Relaxed structures: Rh3IrGe4

One point defect at a time was put into Rh3IrGe4: Ge vacancy (site 4 of 4); Ge-on-Ir antisite; C interstitial. The perfect cell has 32 atoms. Its lattice was held, and the atoms relaxed.

A neutral Ge vacancy (site 4 of 4) in Rh3IrGe4 (Pm), 32-atom cell, relaxed in r2SCAN:
31
Lattice="-5.6313 0 -6.3915 5.6565 0 -6.392 5.6439 -6.7503 -0.0003" pbc="T T T"
Ge 1.717 -1.628 -11.928
Ge 3.92 -3.357 -11.046
Rh -0.045 -1.737 -10.158
Rh 5.627 -5.063 -10.127
Ir 2.794 -5.063 -9.613
Ir 2.781 -1.627 -9.632
Ge 1.116 -3.391 -8.713
Ge 1.079 -0.001 -8.736
Ge 4.541 -5.063 -7.859
Ge -1.162 -1.659 -7.831
Ge 4.482 -1.716 -7.832
Rh 2.862 -6.71 -6.979
Rh 2.862 -3.415 -6.979
Rh 2.809 -0.03 -6.946
Rh -0.015 -3.285 -6.457
Rh 5.629 -0.09 -6.457
Rh 5.661 -3.373 -6.423
Rh 0.017 -0.002 -6.423
Ge 7.369 -5.063 -5.534
Ge 1.704 -1.747 -5.537
Ge 3.861 -6.675 -4.702
Ge 3.861 -3.45 -4.702
Ge 3.908 -0.018 -4.654
Rh 5.616 -5.063 -3.761
Rh -0.058 -1.638 -3.766
Ir 2.807 -5.063 -3.175
Ir 2.768 -1.748 -3.24
Ge 6.747 -6.734 -2.321
Ge 1.066 -3.374 -2.344
Ge 4.531 -5.063 -1.395
Rh 2.796 -3.345 -0.554

A neutral Ge vacancy (site 4 of 4) in Rh3IrGe4 (Pm), 32-atom cell, relaxed in PBEsol:
31
Lattice="-5.6369 0 -6.4033 5.6599 0 -6.4018 5.6484 -6.6184 0.0007" pbc="T T T"
Ge 1.726 -1.591 -11.931
Ge 3.92 -3.285 -11.08
Rh 5.625 -4.964 -10.193
Rh -0.055 -1.728 -10.198
Ir 2.79 -4.964 -9.608
Ir 2.777 -1.579 -9.627
Ge 1.102 -3.322 -8.699
Ge 1.051 -0.001 -8.737
Ge 4.565 -4.964 -7.894
Ge 4.502 -1.666 -7.858
Ge -1.147 -1.643 -7.858
Rh 2.87 -6.57 -7.009
Rh 2.87 -3.358 -7.009
Rh 2.817 -0.032 -6.974
Rh 5.671 -3.3 -6.42
Rh 0.007 -3.247 -6.433
Rh 5.655 -0.062 -6.433
Rh 0.022 -0.009 -6.421
Ge 7.379 -4.964 -5.524
Ge 1.714 -1.718 -5.529
Ge 3.846 -6.523 -4.74
Ge 3.846 -3.404 -4.74
Ge 3.909 -0.025 -4.677
Rh 5.611 -4.964 -3.781
Rh -0.067 -1.581 -3.795
Ir 2.766 -1.73 -3.224
Ir 2.796 -4.964 -3.145
Ge 6.739 -6.606 -2.295
Ge 1.04 -3.308 -2.334
Ge 4.537 -4.964 -1.405
Rh 2.805 -3.277 -0.571

A neutral Ge-on-Ir antisite in Rh3IrGe4 (Pm), 32-atom cell, relaxed in r2SCAN:
32
Lattice="-5.6313 0 -6.3915 5.6565 0 -6.392 5.6439 -6.7503 -0.0003" pbc="T T T"
Ge 1.787 -1.767 -11.962
Ge 3.932 -3.406 -11.034
Rh 5.816 -5.063 -10.193
Rh -0.002 -1.74 -10.212
Ir 2.813 -5.063 -9.579
Ir 2.807 -1.719 -9.608
Ge 1.053 -3.385 -8.737
Ge 0.974 -0.139 -8.696
Ge 4.579 -5.063 -7.854
Ge -1.154 -1.695 -7.86
Ge 4.49 -1.681 -7.86
Rh 8.471 -6.611 -7.068
Rh 2.81 -6.715 -6.976
Rh 2.81 -3.41 -6.976
Rh 5.636 -3.361 -6.404
Rh 0.005 -3.212 -6.351
Rh 5.649 -0.163 -6.351
Rh -0.008 -0.014 -6.403
Ge 1.551 -5.063 -5.762
Ge 1.774 -1.608 -5.571
Ge 7.327 -5.063 -5.495
Ge 3.883 -3.28 -4.716
Ge -1.761 -0.095 -4.716
Ge 9.564 -6.72 -4.642
Rh 5.464 -5.063 -3.803
Rh -0.014 -1.635 -3.821
Ir 2.794 -1.656 -3.216
Ge 2.764 -5.063 -2.896
Ge 6.684 -6.741 -2.345
Ge 0.961 -3.236 -2.304
Ge 4.743 -5.063 -1.259
Rh 2.814 -3.515 -0.676

A neutral Ge-on-Ir antisite in Rh3IrGe4 (Pm), 32-atom cell, relaxed in PBEsol:
32
Lattice="-5.6369 0 -6.4033 5.6599 0 -6.4018 5.6484 -6.6184 0.0007" pbc="T T T"
Ge 1.786 -1.735 -11.962
Ge 3.933 -3.33 -11.072
Rh 5.714 -4.964 -10.235
Rh -0.019 -1.725 -10.234
Ir 2.802 -4.964 -9.589
Ir 2.794 -1.681 -9.616
Ge 1.058 -3.319 -8.722
Ge 0.959 -0.123 -8.712
Ge 4.569 -4.964 -7.887
Ge -1.156 -1.655 -7.884
Ge 4.493 -1.654 -7.884
Rh 8.484 -6.501 -7.097
Rh 2.819 -6.585 -6.985
Rh 2.819 -3.342 -6.985
Rh 5.652 -6.617 -6.409
Rh 5.652 -3.31 -6.409
Rh 0.013 -3.128 -6.35
Rh 5.661 -0.181 -6.35
Ge 1.557 -4.964 -5.71
Ge 1.774 -1.575 -5.559
Ge 7.361 -4.964 -5.501
Ge 9.57 -6.597 -4.669
Ge 3.889 -3.261 -4.726
Ge -1.759 -0.048 -4.727
Rh 5.54 -4.964 -3.818
Rh -0.03 -1.584 -3.831
Ir 2.782 -1.628 -3.213
Ge 2.773 -4.964 -2.935
Ge 6.695 -6.609 -2.319
Ge 0.947 -3.186 -2.31
Ge 4.75 -4.964 -1.273
Rh 2.824 -3.427 -0.695

A neutral C interstitial in Rh3IrGe4 (Pm), 32-atom cell, relaxed in r2SCAN:
33
Lattice="-5.6313 0 -6.3915 5.6565 0 -6.392 5.6439 -6.7503 -0.0003" pbc="T T T"
Ge 1.774 -1.662 -11.959
Ge 3.974 -3.375 -11.1
Rh 5.665 -5.056 -10.176
Rh 0.045 -1.589 -10.209
Ir 2.855 -5.205 -9.572
Ir 2.855 -1.546 -9.572
C 2.758 -3.375 -9.077
Ge 6.713 -6.71 -8.679
Ge 0.703 -3.375 -8.731
Ge 4.674 -5.095 -7.792
Ge 4.674 -1.655 -7.792
Ge -1.105 -1.639 -7.812
Rh 2.824 -3.375 -7.062
Rh 2.866 -6.716 -6.985
Rh 2.866 -0.034 -6.985
Rh 0.068 -6.697 -6.377
Rh 0.034 -3.375 -6.407
Rh 5.664 -3.375 -6.366
Rh 0.068 -0.053 -6.377
Ge 7.406 -5.088 -5.568
Ge 1.781 -5.04 -5.518
Ge 1.781 -1.71 -5.518
Ge 3.946 -6.717 -4.736
Ge 3.946 -0.033 -4.736
Ge 3.943 -3.375 -4.603
Rh 5.676 -5.161 -3.817
Rh 0.008 -1.694 -3.784
Ir 2.837 -5.141 -3.193
Ir 2.837 -1.609 -3.193
Ge 1.105 -3.375 -2.343
Ge 1.056 -0.04 -2.287
Ge 4.526 -5.112 -1.42
Rh 2.827 -3.375 -0.584

A neutral C interstitial in Rh3IrGe4 (Pm), 32-atom cell, relaxed in PBEsol:
33
Lattice="-5.6369 0 -6.4033 5.6599 0 -6.4018 5.6484 -6.6184 0.0007" pbc="T T T"
Ge 1.773 -1.628 -11.973
Ge 3.967 -3.309 -11.133
Rh 5.654 -4.953 -10.198
Rh 0.039 -1.55 -10.237
Ir 2.849 -5.128 -9.593
Ir 2.849 -1.49 -9.593
C 2.782 -3.309 -9.074
Ge 6.708 -6.575 -8.674
Ge 0.728 -3.309 -8.742
Ge 4.667 -4.993 -7.814
Ge -1.109 -1.608 -7.836
Ge 4.667 -1.626 -7.814
Rh 2.835 -3.309 -7.074
Rh 2.87 -6.575 -7.009
Rh 2.87 -0.043 -7.009
Rh 0.073 -6.558 -6.378
Rh 0.043 -3.309 -6.412
Rh 5.68 -3.309 -6.363
Rh 0.073 -0.06 -6.378
Ge 7.41 -4.99 -5.57
Ge 1.776 -4.937 -5.507
Ge 1.776 -1.682 -5.507
Ge 3.948 -6.58 -4.763
Ge 3.948 -0.038 -4.763
Ge 3.966 -3.309 -4.618
Rh 5.676 -5.068 -3.834
Rh -0.006 -1.665 -3.797
Ir 2.83 -5.029 -3.187
Ir 2.83 -1.589 -3.187
Ge 1.098 -3.309 -2.328
Ge 1.048 -0.044 -2.272
Ge 4.528 -5.01 -1.433
Rh 2.839 -3.309 -0.601
